Relaxed structures: Al

In pure Al, one Al atom in 36 was replaced by Si, Fe or Ge. All runs used one cell of 36 atoms, in which the atoms and the lattice relaxed.

Si substituting for Al in Al (I4/mmm), 1 in 36, relaxed in r2SCAN:
{"group": "I4/mmm", "cell": {"a": 11.976, "c": 7.957}, "sites": [["Al", "2b", 0, 0, 0.5], ["Al", "4d", 0, 0.5, 0.25], ["Al", "8h", 0.1657, 0.1657, 0], ["Al", "8h", 0.1668, 0.1668, 0.5], ["Al", "8i", 0, 0.3329, 0], ["Al", "8j", 0, 0.3328, 0.5], ["Al", "16k", 0.1669, 0.3331, 0.25], ["Al", "16n", 0, 0.1658, 0.2484], ["Si", "2a", 0, 0, 0]]}

Si substituting for Al in Al (I4/mmm), 1 in 36, relaxed in PBEsol:
{"group": "I4/mmm", "cell": {"a": 12.039, "c": 7.998}, "sites": [["Al", "2b", 0, 0, 0.5], ["Al", "4d", 0, 0.5, 0.25], ["Al", "8h", 0.1654, 0.1654, 0], ["Al", "8h", 0.1669, 0.1669, 0.5], ["Al", "8i", 0, 0.3329, 0], ["Al", "8j", 0, 0.3328, 0.5], ["Al", "16k", 0.1669, 0.3331, 0.25], ["Al", "16n", 0, 0.1656, 0.2484], ["Si", "2a", 0, 0, 0]]}

Fe substituting for Al in Al (I4/mmm), 1 in 36, spin-polarized, relaxed in r2SCAN:
{"group": "I4/mmm", "cell": {"a": 11.922, "c": 7.963}, "sites": [["Al", "2b", 0, 0, 0.5], ["Al", "4d", 0, 0.5, 0.25], ["Al", "8h", 0.1643, 0.1643, 0], ["Al", "8h", 0.1648, 0.1648, 0.5], ["Al", "8i", 0, 0.3352, 0], ["Al", "8j", 0, 0.3319, 0.5], ["Al", "16k", 0.1669, 0.3331, 0.25], ["Al", "16n", 0, 0.1628, 0.2426], ["Fe", "2a", 0, 0, 0]]}

Fe substituting for Al in Al (I4/mmm), 1 in 36, spin-polarized, relaxed in PBEsol:
{"group": "I4/mmm", "cell": {"a": 11.967, "c": 7.967}, "sites": [["Al", "2b", 0, 0, 0.5], ["Al", "4d", 0, 0.5, 0.25], ["Al", "8h", 0.1626, 0.1626, 0], ["Al", "8h", 0.1642, 0.1642, 0.5], ["Al", "8i", 0, 0.3349, 0], ["Al", "8j", 0, 0.3315, 0.5], ["Al", "16k", 0.1672, 0.3328, 0.25], ["Al", "16n", 0, 0.161, 0.2402], ["Fe", "2a", 0, 0, 0]]}

Ge substituting for Al in Al (I4/mmm), 1 in 36, relaxed in r2SCAN:
{"group": "I4/mmm", "cell": {"a": 12.004, "c": 7.978}, "sites": [["Al", "2b", 0, 0, 0.5], ["Al", "4d", 0, 0.5, 0.25], ["Al", "8h", 0.1669, 0.1669, 0.5], ["Al", "8h", 0.1674, 0.1674, 0], ["Al", "8i", 0, 0.3327, 0], ["Al", "8j", 0, 0.3337, 0.5], ["Al", "16k", 0.1667, 0.3333, 0.25], ["Al", "16n", 0, 0.1676, 0.2514], ["Ge", "2a", 0, 0, 0]]}

Ge substituting for Al in Al (I4/mmm), 1 in 36, relaxed in PBEsol:
{"group": "I4/mmm", "cell": {"a": 12.062, "c": 8.026}, "sites": [["Al", "2b", 0, 0, 0.5], ["Al", "4d", 0, 0.5, 0.25], ["Al", "8h", 0.1669, 0.1669, 0.5], ["Al", "8h", 0.1671, 0.1671, 0], ["Al", "8i", 0, 0.3326, 0], ["Al", "8j", 0, 0.3338, 0.5], ["Al", "16k", 0.1667, 0.3333, 0.25], ["Al", "16n", 0, 0.1674, 0.2513], ["Ge", "2a", 0, 0, 0]]}
